Crystal record: Eu2MnZn4 (P4/nmm)

The starting structure is that of Ce2RuZn4 (P4/nmm), with Ce replaced by Eu, and Ru replaced by Mn.

Method
VASP relaxed the atoms and the lattice in PBE+U, with PBE PAW potentials (Mn_pv, Zn, Eu), a 520 eV cutoff, Gaussian smearing of 0.1 eV, U = 6 eV on Eu f and 4×4×5 k-points along the computed cell's own vectors. The spins are collinear and spin–orbit coupling is left out, so no moment has an orbital part. An atom's moment is the part within a sphere round it, so the atoms' moments needn't add up to the cell's. In a test, such moments on V to Ni lay typically 0.2 to 0.4 μB from measured ordered moments. In a test, a search of spin orders like the one below ended with antiparallel spins for three in four known antiferromagnets, and with parallel ones for seven in eight ferromagnets.

Computing times, on virtual CPUs of a shared server
Method | k-points | Work | Runs | Total CPU time
PBE+U (VASP) | 4×4×5 | 1 cell of 14 atoms, relaxed | 8 | 38 h
A total includes any relaxation, mostly from another method's geometry, and further runs for band edges, spin states, other properties or references, whose cells and meshes can differ.

The PBE+U formation energy is against the pure elements, each relaxed by the same method, and has no fitted corrections. In a test on known compounds, such values lay typically 0.05 eV per atom from measured enthalpies, and over 0.18 in one case of ten. It doesn't show whether the crystal is stable against other compounds.

Results
Net spin moment of the 14-atom cell: PBE+U gives 21.80 μB
Formation energy: PBE+U gives −0.095 eV/atom
Volume: PBE+U gives 21.91 Å³ per atom

In PBE+U the state given has antiparallel spins that don't cancel, and no gap or one of under 0.1 eV. Its spins started with sizes of 4 μB on Mn and 7 μB on Eu. The crystal was first relaxed from a start with the spin of Eu opposed to those of the 3d metals, and two other patterns of signs were then tried at that geometry. The first state is the one given. The nearest other had antiparallel spins that don't cancel, with a net moment of 7.39 μB for this cell, and lay 8 meV per atom of Eu or Mn above it. So small a difference leaves the true order open. The relaxation kept the symmetry of the atoms and their starting spins. Any distortions of under 0.02 Å were then averaged out.

Structure
The crystal is tetragonal (P4/nmm). Its 14-atom cell in JSON:
{"lattice_angstrom": [[7.0957, 0.0, 0.0], [0.0, 7.0957, 0.0], [0.0, 0.0, 6.0935]], "species": ["Mn", "Mn", "Zn", "Zn", "Zn", "Zn", "Zn", "Zn", "Zn", "Zn", "Eu", "Eu", "Eu", "Eu"], "fractional": [[0.5, 0.5, 0.5], [0.0, 0.0, 0.5], [0.6822, 0.1822, 0.3229], [0.6822, 0.8178, 0.3229], [0.3178, 0.8178, 0.3229], [0.1822, 0.3178, 0.6771], [0.3178, 0.1822, 0.3229], [0.1822, 0.6822, 0.6771], [0.8178, 0.6822, 0.6771], [0.8178, 0.3178, 0.6771], [0.5, 0.0, 0.8139], [0.0, 0.0, 0.0], [0.0, 0.5, 0.1861], [0.5, 0.5, 0.0]]}

Spin moments in μB, in the same order of atoms:
PBE+U: −3.59 −3.59 0.03 0.03 0.03 0.03 0.03 0.03 0.03 0.03 6.76 6.75 6.76 6.75